Relaxed structures: Fe6SiGe2

Films of Fe6SiGe2 with (10-10) faces were cut to different thicknesses. Each has the bulk's composition, and bare surfaces. Indices refer to the conventional cell of the ordered crystal (P-62m). The in-plane lattice was held at the bulk's, and all atoms relaxed.

Fe6SiGe2 (P-62m), spin-polarized, relaxed in r2SCAN:
{"group": "P-62m", "cell": {"a": 6.448, "c": 3.038}, "sites": [["Fe", "3f", 0, 0.2621, 0], ["Fe", "3g", 0, 0.6153, 0.5], ["Ge", "2c", "1/3", "2/3", 0], ["Si", "1b", 0, 0, 0.5]]}

The (10-10) surface of Fe6SiGe2 (P-62m), 5.6 Å film, spin-polarized, relaxed in PBEsol:
9
Lattice="2.9304 0 0 0 6.4452 0 0 0 17.249" pbc="T T F"
Ge 0 0.041 6.62
Fe 1.465 4.46 6.683
Fe 0 2.397 7.079
Fe 1.465 0.691 8.624
Si 1.465 3.116 8.624
Fe 0 4.955 8.624
Fe 0 2.397 10.17
Ge 0 0.041 10.629
Fe 1.465 4.46 10.566

The (10-10) surface of Fe6SiGe2 (P-62m), 5.6 Å film, spin-polarized, relaxed in r2SCAN:
9
Lattice="3.0379 0 0 0 6.4477 0 0 0 17.249" pbc="T T F"
Ge 0 0.053 6.557
Fe 1.519 4.478 6.647
Fe 0 2.461 7.039
Fe 1.519 0.586 8.624
Si 1.519 3.07 8.624
Fe 0 4.927 8.624
Fe 0 2.461 10.21
Fe 1.519 4.478 10.602
Ge 0 0.053 10.692

The (10-10) surface of Fe6SiGe2 (P-62m), 11.2 Å film, spin-polarized, relaxed in PBEsol:
18
Lattice="2.9304 0 0 0 6.4452 0 0 0 22.8307" pbc="T T F"
Ge 0 0.058 6.547
Fe 1.465 4.492 6.691
Fe 0 2.419 7.108
Fe 1.465 0.718 8.525
Fe 0 4.951 8.58
Si 1.465 3.162 8.662
Fe 0 2.334 10.167
Ge 0 6.439 10.442
Fe 1.465 4.429 10.753
Fe 1.465 1.207 12.078
Ge 0 3.216 12.389
Fe 0 5.557 12.664
Si 1.465 6.385 14.169
Fe 0 1.729 14.25
Fe 1.465 3.941 14.306
Fe 0 5.642 15.723
Fe 1.465 1.269 16.14
Ge 0 3.281 16.283

The (10-10) surface of Fe6SiGe2 (P-62m), 11.2 Å film, spin-polarized, relaxed in r2SCAN:
18
Lattice="3.0379 0 0 0 6.4477 0 0 0 22.8307" pbc="T T F"
Ge 0 0.051 6.493
Fe 1.519 4.5 6.649
Fe 0 2.439 7.106
Fe 1.519 0.665 8.505
Si 1.519 3.153 8.644
Fe 0 4.923 8.568
Fe 0 2.377 10.14
Ge 0 0.009 10.436
Fe 1.519 4.45 10.772
Fe 1.519 1.226 12.059
Ge 0 3.232 12.395
Fe 0 5.601 12.691
Si 1.519 6.377 14.187
Fe 0 1.699 14.262
Fe 1.519 3.889 14.326
Fe 0 5.663 15.725
Fe 1.519 1.277 16.181
Ge 0 3.275 16.338

The (10-10) surface of Fe6SiGe2 (P-62m), 16.7 Å film, spin-polarized, relaxed in PBEsol:
27
Lattice="2.9304 0 0 0 6.4452 0 0 0 28.4124" pbc="T T F"
Ge 0 0.071 6.535
Fe 1.465 4.507 6.687
Fe 0 2.43 7.108
Fe 1.465 0.735 8.511
Fe 0 4.969 8.576
Si 1.465 3.183 8.662
Fe 0 2.333 10.147
Ge 0 0.003 10.438
Fe 1.465 4.455 10.76
Fe 1.465 1.186 12.084
Ge 0 3.197 12.349
Fe 0 5.562 12.683
Fe 0 1.704 14.206
Fe 1.465 3.967 14.206
Si 1.465 6.41 14.206
Fe 0 5.562 15.73
Ge 0 3.197 16.064
Fe 1.465 1.186 16.329
Fe 1.465 4.455 17.653
Ge 0 0.003 17.974
Fe 0 2.333 18.265
Si 1.465 3.183 19.75
Fe 0 4.969 19.837
Fe 1.465 0.735 19.901
Fe 0 2.43 21.305
Fe 1.465 4.507 21.726
Ge 0 0.071 21.878

The (10-10) surface of Fe6SiGe2 (P-62m), 16.7 Å film, spin-polarized, relaxed in r2SCAN:
27
Lattice="3.0379 0 0 0 6.4477 0 0 0 28.4124" pbc="T T F"
Ge 0 0.064 6.492
Fe 1.519 4.513 6.645
Fe 0 2.455 7.101
Fe 1.519 0.677 8.499
Si 1.519 3.169 8.64
Fe 0 4.934 8.57
Fe 0 2.375 10.114
Ge 0 0.015 10.438
Fe 1.519 4.469 10.78
Fe 1.519 1.202 12.059
Ge 0 3.201 12.35
Fe 0 5.591 12.722
Fe 0 1.67 14.206
Fe 1.519 3.949 14.206
Si 1.519 6.424 14.206
Fe 0 5.591 15.69
Ge 0 3.201 16.062
Fe 1.519 1.202 16.354
Fe 1.519 4.469 17.632
Ge 0 0.015 17.974
Fe 0 2.375 18.299
Si 1.519 3.169 19.772
Fe 0 4.934 19.843
Fe 1.519 0.677 19.914
Fe 0 2.455 21.311
Fe 1.519 4.513 21.767
Ge 0 0.064 21.92

The (10-10) surface of Fe6SiGe2 (P-62m), 22.3 Å film, spin-polarized, relaxed in PBEsol:
36
Lattice="2.9304 0 0 0 6.4452 0 0 0 33.9942" pbc="T T F"
Ge 0 0.075 6.529
Fe 1.465 4.512 6.681
Fe 0 2.436 7.102
Fe 1.465 0.74 8.505
Fe 0 4.974 8.571
Si 1.465 3.188 8.658
Fe 0 2.337 10.14
Ge 0 0.009 10.434
Fe 1.465 4.462 10.755
Fe 1.465 1.189 12.08
Ge 0 3.201 12.34
Fe 0 5.568 12.68
Fe 0 1.715 14.204
Fe 1.465 3.974 14.194
Si 1.465 6.422 14.204
Fe 0 5.563 15.712
Ge 0 3.207 16.06
Fe 1.465 1.21 16.331
Fe 1.465 4.432 17.663
Ge 0 6.43 17.934
Fe 0 2.34 18.282
Fe 1.465 0.752 19.8
Si 1.465 3.2 19.79
Fe 0 4.938 19.79
Fe 0 2.346 21.314
Ge 0 6.423 21.654
Fe 1.465 4.412 21.914
Fe 1.465 1.24 23.239
Ge 0 3.231 23.56
Fe 0 5.56 23.854
Si 1.465 6.411 25.337
Fe 0 1.752 25.424
Fe 1.465 3.963 25.489
Fe 0 5.659 26.892
Fe 1.465 1.289 27.313
Ge 0 3.298 27.465

The (10-10) surface of Fe6SiGe2 (P-62m), 22.3 Å film, spin-polarized, relaxed in r2SCAN:
36
Lattice="3.0379 0 0 0 6.4477 0 0 0 33.9942" pbc="T T F"
Ge 0 0.071 6.489
Fe 1.519 4.522 6.646
Fe 0 2.46 7.102
Fe 1.519 0.687 8.496
Si 1.519 3.177 8.641
Fe 0 4.94 8.57
Fe 0 2.375 10.111
Ge 0 0.016 10.437
Fe 1.519 4.471 10.785
Fe 1.519 1.197 12.054
Ge 0 3.197 12.346
Fe 0 5.591 12.725
Fe 0 1.676 14.209
Fe 1.519 3.954 14.192
Si 1.519 6.431 14.206
Fe 0 5.592 15.672
Ge 0 3.217 16.063
Fe 1.519 1.231 16.35
Fe 1.519 4.455 17.644
Ge 0 6.441 17.931
Fe 0 2.368 18.322
Fe 1.519 0.73 19.802
Si 1.519 3.207 19.788
Fe 0 4.899 19.785
Fe 0 2.367 21.27
Ge 0 6.42 21.648
Fe 1.519 4.421 21.94
Fe 1.519 1.247 23.209
Ge 0 3.24 23.557
Fe 0 5.599 23.883
Fe 0 1.716 25.424
Si 1.519 6.401 25.353
Fe 1.519 3.911 25.498
Fe 0 5.684 26.892
Fe 1.519 1.298 27.348
Ge 0 3.294 27.505
